Li4ReO4 (I4/m)

This crystal was derived from Li4NbO4 (I4/m) by replacing Nb by Re.

Method
The geometry is from PBEsol (Quantum ESPRESSO, 80 Ry cutoff) under symmetry constraints. Values from the machine-learned potential CHGNet 0.3.0 and PBE (VASP) follow a separate relaxation.

Computing times, on virtual CPUs of a shared server
Method | k-points | One run
PBEsol (Quantum ESPRESSO) | 11×11×11 | 5.7 min on 16 CPUs
PBE (VASP) | 11×11×11 | not given
revTPSS (VASP) | 11×11×11 | not given
CHGNet 0.3.0 | n/a | under 1 s on 1 CPU
One run is the wall time to compute the 9-atom cell from scratch, at fixed geometry with those k-points, plus any analysis of its bands, orbitals and charges, which differs between methods.

A machine-learned potential finds that this structure, once disturbed, distorts and gains at least 112 meV per atom. The density of states is a broadened average over interpolated bands, and can be 20% or more from the value at the Fermi level itself. The spins were started parallel, and another order may lie lower.

Structure
The crystal is tetragonal (I4/m). Its primitive cell in POSCAR format:
Li4ReO4
1.0
-3.8983 -1.4389 3.8983
3.8983 -1.4389 -3.8983
3.8983 1.4389 3.8983
Li O Re
4 4 1
Direct
0.6799 0.1469 0.8268
0.1469 0.3201 0.467
0.8531 0.6799 0.533
0.3201 0.8531 0.1732
0.2327 0.0793 0.312
0.0793 0.7673 0.8466
0.9207 0.2327 0.1534
0.7673 0.9207 0.688
0 0 0

Stability
At 0 K, CHGNet 0.3.0 finds it unstable, with imaginary vibration at the zone centre (down to 29i cm⁻¹).

Properties
Property | Method and value
Formation energy (eV/atom) | PBEsol gives −1.787, PBE gives −1.752
Spin moment per atom (μB) | PBEsol gives 0.01, PBE gives 0.02
Volume per atom (Å³) | PBEsol gives 9.72, CHGNet 0.3.0 gives 9.71, PBE gives 10.15
Bulk modulus (GPa) | CHGNet 0.3.0 gives 124
Density of states at E_F (states/eV per atom) | PBEsol gives 0.18, PBE gives 0.21

It has no band gap in PBEsol, and the states at the Fermi level are mainly Re d and O p.